Crystal record: Ca2Rh3Mg (R-3m)

This crystal was derived from Ca2Rh3Zn (R-3m) by replacing Zn by Mg.

We optimised the atoms and lattice with plane-wave r2SCAN in our DFT code, keeping the symmetry. We then ran PBEsol+SOC (VASP) on the result. For comparison we relaxed it with the hybrid HSE06 (our DFT code) and PBEsol (our DFT code).

Computing times, on virtual CPUs of a shared AMD EPYC server
Method | k-points | One run
r2SCAN (our DFT code) | 9×9×9 | 46 s on 1 CPU
PBEsol (our DFT code) | 9×9×9 | 31 s on 1 CPU
PBEsol+SOC (VASP) | 9×9×9 | not given
r2SCAN+D3(BJ) (our DFT code) | 9×9×9 | 27 s on 1 CPU
HSE06 (our DFT code) | 7×7×7 | 43 s on 4 CPUs
One run is the wall time to compute the 6-atom cell from scratch, at fixed geometry with those k-points, plus any analysis of its bands, orbitals and charges, which differs between methods.

HSE06 tends to make a metal's bands too wide and its moments too large, so a GGA is often nearer to measurement. The density of states is a broadened average over interpolated bands, and can be 20% or more from the value at the Fermi level itself.

data_Ca2Rh3Mg
_symmetry_space_group_name_H-M 'R-3m'
_symmetry_Int_Tables_number 166
_cell_length_a 5.521
_cell_length_b 5.521
_cell_length_c 12.618
_cell_angle_alpha 90
_cell_angle_beta 90
_cell_angle_gamma 120
loop_
_atom_site_label
_atom_site_fract_x
_atom_site_fract_y
_atom_site_fract_z
Ca1 0 0 0.3764
Mg1 0 0 0
Rh1 0 0.5 0.5

Property | r2SCAN | HSE06 | PBEsol | PBEsol+SOC
Formation energy (eV/atom) | −0.421 | −0.472 | −0.359 | n/a
Volume per atom (Å³) | 18.50 | 18.49 | 18.16 | n/a
Bulk modulus (GPa) | n/a | 96 | 101 | n/a
Density of states at E_F (states/eV per atom) | 0.66 | 0.35 | 0.87 | 0.82
Shear modulus (GPa) | n/a | 36 | 34 | n/a
Debye temperature from elasticity (K) | n/a | 306 | 298 | n/a
Highest phonon at Γ (cm⁻¹) | 344 | 342 | 355 | n/a

It has no band gap in r2SCAN, and the states at the Fermi level are mainly Rh d. It has none in HSE06 either.

At 0 K, r2SCAN finds no imaginary vibration at the zone centre.